Computed properties of WSi2O6 (C222)

WSi2O6 was built from SnSi2O6 (C222; itself made from SiO2 by substitution) by replacing Sn by Ti, then replacing Ti by W.

Method
VASP relaxed the cell in PBEsol, with PBE PAW potentials (O, Si, W_sv), a 520 eV cutoff, Gaussian smearing of 0.02 eV. That geometry also served for the hybrid HSE06 (VASP). A copy was also relaxed with the machine-learned potential PET-OMat-S.

Computing times, on virtual CPUs of a shared server
Method | k-points | One run
PBEsol (VASP) | 6×6×5 | 2.7 min on 1 CPU
r2SCAN (VASP) | 6×6×5 | 6.8 min on 1 CPU
HSE06 (VASP) | 3×3×3 | 10 min on 2 CPUs
PET-OMat-S | n/a | under 1 s on 1 CPU
One run is the wall time to compute the 9-atom cell from scratch, at fixed geometry with those k-points, plus any analysis of its bands, orbitals and charges, which differs between methods.

The cell's proportions changed by 23% as it relaxed. The HSE06 k-mesh misses a band edge, which was reached by a step of 0.47 eV along the PBEsol bands. Spin-orbit coupling is left out of the properties listed below, though the crystal holds W. In PBEsol, the conduction edge lies off the points of symmetry and was only roughly located, which at times puts the electron mass 10% or more off.

Properties
Property | Method and value
Band gap (eV) | PBEsol gives 0.34, HSE06 gives 1.90
Formation energy (eV/atom) | PBEsol gives −2.317
Volume per atom (Å³) | PBEsol gives 15.26, PET-OMat-S gives 16.21
Bulk modulus (GPa) | PBEsol gives 78
Harmonic-mean electron mass (m_e) | PBEsol gives 1.264
Shear modulus (GPa) | PBEsol gives 18

In PBEsol the gap is indirect; the valence edge is mainly W d; the conduction edge is mainly W d.

Stability
At 0 K, PBEsol finds no imaginary vibration at the zone centre, though PET-OMat-S finds almost no stiffness against one strain.

Structure
The crystal is orthorhombic (C222). Its primitive cell in POSCAR format:
WSi2O6
1.0
2.2631 -4.8109 0
2.2631 4.8109 0
0 0 6.3061
O Si W
6 2 1
Direct
0.5517 0.283 0.7948
0.283 0.5517 0.2052
0.1772 0.8228 0.5
0.4483 0.717 0.7948
0.717 0.4483 0.2052
0.8228 0.1772 0.5
0.5 0 0.649
0 0.5 0.351
0.5 0.5 0

Si has 4 O at 1.63 Å; W has 4 O at 1.87 Å.